Mn7As3P (Amm2)

This crystal was built from Mn7P4 (P-6m2) by replacing 75% of the P by As in an ordered pattern.

Method
r2SCAN: meta-GGA DFT (VASP), gave the structure
PBEsol: plane-wave DFT (VASP), relaxed for itself
PET-OMat-S: machine-learned potential, relaxed for itself

Computing times, on virtual CPUs of a shared AMD EPYC server
Method | k-points | One run
r2SCAN (VASP) | 5×5×10 | not given
r2SCAN (GPAW) | 5×5×10 | 15 min on 8 CPUs
PBEsol (VASP) | 5×5×10 | not given
PET-OMat-S | n/a | under 1 s on 1 CPU
PBEsol+DMFT (w2dynamics) | 10×6×6 | not given
One run is the wall time to compute the 11-atom cell from scratch, at fixed geometry with those k-points, plus any analysis of its bands, orbitals and charges, which differs between methods. DMFT's k-points and times are for primitive cells, which can have fewer atoms, and one run covers its bands and all the iterations of its loop.

r2SCAN tends to overstate a metal's moments. The formation energy's elemental references include antiferromagnetic fcc Mn and orthorhombic P. The density of states is a broadened average over interpolated bands, and can be 20% or more from the value at the Fermi level itself. The spins were started parallel, and another order may lie lower.

Properties
Formation energy (eV/atom): r2SCAN gives −0.315, PBEsol gives −0.252, PET-OMat-S gives −0.260
Spin moment per atom (μB): r2SCAN gives 1.89, PBEsol gives 1.35
Volume per atom (Å³): r2SCAN gives 14.16, PBEsol gives 12.79, PET-OMat-S gives 13.52
Bulk modulus (GPa): PET-OMat-S gives 111
Density of states within 0.4 eV of E_F (states/eV per atom): r2SCAN gives 0.53, PBEsol gives 0.82

It has no band gap in r2SCAN, and the states at the Fermi level are mainly Mn d. Dynamical mean-field theory (PBEsol+DMFT in w2dynamics; U = 6 eV and J = 0.76 eV on Mn d; a static U of 2 eV on As p and 2 eV on P p) describes the paramagnet at 600 K. Such results depend on U and J, and some true Mott insulators stay metals. The paramagnet is a bad metal, in which d electrons of Mn scatter too strongly to form quasiparticles, so it has no mass enhancement. It has unscreened d moments of up to 3.8 μB.

Stability
At 0 K, PET-OMat-S finds no imaginary vibration in a supercell of 44 atoms. Its r2SCAN energy of mixing from Mn7P4 and Mn7As4 in the P-6m2 structure is +24 meV/atom.

Structure
Orthorhombic, Amm2 (No. 38), with a = 3.459 Å, b = 7.131 Å, c = 12.631 Å
As 2a (0, 0, 0.3370), 4e (1/2, 0.255, 0.0872)
P 2b (1/2, 0, 0.8239)
Mn 2a (0, 0, 0.9845), 4d (0, 0.307, 0.2368), 2a (0, 0, 0.5351), 4e (1/2, 0.206, 0.3990), 2b (1/2, 0, 0.2069)